Computed properties of CaIr4Zn8 (I4/mmm)

The starting structure is a calculated one from the Alexandria database (agm006077742).

How was it computed?
Structure relaxed by r2SCAN in our DFT code. Relaxed separately: PBEsol (our DFT code), the machine-learned potential PET-OMat-S and rMS-RPBEl (VASP).

Computing times, on virtual CPUs of a shared AMD EPYC server
Method | k-points | One run
r2SCAN (our DFT code) | 7×7×7 | 89 s on 1 CPU
r2SCAN (VASP) | 7×7×7 | not given
PBEsol (our DFT code) | 7×7×7 | 64 s on 1 CPU
TPSS (VASP) | 7×7×7 | not given
rMS-RPBEl (VASP) | 7×7×7 | not given
HSE06 (our DFT code) | 7×7×7 | 38 s on 16 CPUs
PET-OMat-S | n/a | under 1 s on 1 CPU
One run is the wall time to compute the 13-atom cell from scratch, at fixed geometry with those k-points, plus any analysis of its bands, orbitals and charges, which differs between methods.

rMS-RPBEl is a regularised meta-GGA “made simple”, meant for molecules on metals. The density of states is a broadened average over interpolated bands, and can be 20% or more from the value at the Fermi level itself. The k-mesh alone can make changes of about 3% in the density of states, so its trend here is hardly resolved.

Where are the atoms?
The crystal is tetragonal (I4/mmm). Its primitive cell in POSCAR format:
CaIr4Zn8
1.0
-4.2724 4.2724 2.7885
4.2724 -4.2724 2.7885
4.2724 4.2724 -2.7885
Ca Zn Ir
1 8 4
Direct
0 0 0
0 0.3268 0.3268
0 0.6732 0.6732
0.3268 0 0.3268
0.6732 0 0.6732
0.5 0.2675 0.7675
0.5 0.7325 0.2325
0.2675 0.5 0.7675
0.7325 0.5 0.2325
0.5 0.5 0.5
0.5 0 0
0 0 0.5
0 0.5 0

What does the calculation predict?
Property | r2SCAN | PBEsol | PET-OMat-S | rMS-RPBEl
Formation energy (eV/atom) | −0.353 | −0.283 | −0.316 | −0.265
Bulk modulus (GPa) | n/a | 136 | 120 | n/a
Density of states within 0.4 eV of E_F (states/eV per atom) | 0.35 | 0.39 | n/a | 0.42
Shear modulus (GPa) | n/a | 63 | 55 | n/a

What is known of its stability?
At 0 K, PBEsol finds no imaginary vibration at the zone centre.